Relaxed structures: SnSi2CGe2

One point defect at a time was put into SnSi2CGe2: Si vacancy (next to 4 Ge); Ge-on-Sn antisite. The perfect cell has 30 atoms. Its lattice was held, and the atoms relaxed.

SnSi2CGe2 (Imm2), relaxed in PBE (VASP):
{"group": "Imm2", "cell": {"a": 3.667, "b": 3.876, "c": 16.631}, "sites": [["C", "2b", 0, 0.5, 0.4306], ["Ge", "2b", 0, 0.5, 0.071], ["Ge", "2b", 0, 0.5, 0.7434], ["Si", "2a", 0, 0, 0.6609], ["Si", "2a", 0, 0, 0.9863], ["Sn", "2a", 0, 0, 0.3578]]}

A neutral Si vacancy (next to 4 Ge) in SnSi2CGe2 (Imm2), 30-atom cell, relaxed in PBE (VASP):
29
Lattice="-7.334 3.8758 0 -3.667 -7.7516 0 5.5005 1.9379 8.3155" pbc="T T T"
Ge -3.667 -1.938 1.201
Ge -4.024 -5.791 1.29
Ge -7.399 -1.946 1.252
Ge -7.269 1.946 1.252
Ge -3.31 1.915 1.29
Si -2.016 -5.796 2.683
Si -5.513 -2.062 2.725
Si -1.821 -1.814 2.725
Si -5.318 1.921 2.683
Ge -5.516 -4.399 3.66
Ge -1.818 0.523 3.66
Ge -1.95 -3.822 4.074
Ge -5.384 -0.054 4.074
Ge 1.833 0 4.096
Sn -3.89 -3.867 5.948
Sn 0 -3.876 5.905
Sn -3.444 -0.008 5.948
Sn -0.174 0.011 5.913
Sn -3.493 3.865 5.913
C -3.667 -1.938 7.225
C -0.019 -1.931 7.155
C -3.662 1.931 7.196
C -0.005 1.945 7.196
C 3.686 1.931 7.155
Si -1.821 -1.976 8.142
Si -5.513 -1.9 8.142
Si 1.81 -1.949 8.097
Si -1.834 1.938 8.147
Si 1.857 1.949 8.097

A neutral Ge-on-Sn antisite in SnSi2CGe2 (Imm2), 30-atom cell, relaxed in PBE (VASP):
30
Lattice="-7.334 3.8758 0 -3.667 -7.7516 0 5.5005 1.9379 8.3155" pbc="T T T"
Ge -3.667 -5.814 1.168
Ge -3.696 -1.956 1.208
Ge -7.344 -1.921 1.167
Ge -3.657 1.921 1.167
Ge -7.305 1.956 1.208
Si -1.829 -5.853 2.687
Si -5.534 -1.956 2.71
Si -1.833 -1.938 2.667
Si -5.467 1.956 2.71
Si -1.838 1.977 2.687
Ge -1.84 -3.888 4.024
Ge -1.827 0.012 4.024
Ge -5.5 0 4.057
Ge -5.616 -3.872 4.151
Ge 1.949 -0.004 4.151
Sn -3.668 -3.865 5.926
Sn -0.015 -3.927 5.943
Sn 0.001 -0.01 5.926
Sn -3.652 0.052 5.943
Ge -3.667 3.876 5.974
C 3.66 1.799 7.101
C 0 1.938 7.146
C -3.66 2.077 7.101
C -0.008 -1.953 7.151
C -3.659 -1.922 7.151
Si -5.502 -1.96 8.069
Si -1.833 -1.938 8.087
Si 1.835 -1.916 8.069
Si 1.823 1.896 8.075
Si -1.823 1.979 8.075
